Tetragonal In2AlNSb2 from first principles

This crystal was built from In2AlAsSb2 (I-4m2; itself made from InSb by substitution) by replacing As by N.

Structure relaxed by PBEsol in the program VASP. Also run on that structure: r2SCAN (VASP). Relaxed separately: the machine-learned potential PET-MAD-S 1.6.

Computing times, on virtual CPUs of a shared server
Method | k-points | One run
PBEsol (VASP) | 8×8×8 | 2.4 min on 1 CPU
r2SCAN (VASP) | 8×8×8 | 4.5 min on 2 CPUs
PET-MAD-S 1.6 | n/a | under 1 s on 1 CPU
One run is the wall time to compute the 6-atom cell from scratch, at fixed geometry with those k-points, plus any analysis of its bands, orbitals and charges, which differs between methods.

The density of states is a broadened average over interpolated bands, and can be 20% or more from the value at the Fermi level itself.

Tetragonal, I-4m2 (No. 119), with a = 4.120 Å, c = 17.970 Å
Al 2b (0, 0, 1/2)
N 2d (1/2, 0, 1/4)
In 4e (0, 0, 0.1951)
Sb 4f (0, 1/2, 0.0898)

Formation energy (eV/atom): PBEsol gives 0.164, PET-MAD-S 1.6 gives 0.040
Volume per atom (Å³): PBEsol gives 25.42, PET-MAD-S 1.6 gives 25.54
Bulk modulus (GPa): PET-MAD-S 1.6 gives 65
Density of states at E_F (states/eV per atom): PBEsol gives 0.34, r2SCAN gives 0.27

It has no band gap in PBEsol.

At 0 K, PET-MAD-S 1.6 finds no imaginary vibration in a supercell of 24 atoms. In PBEsol it is unstable against its elements.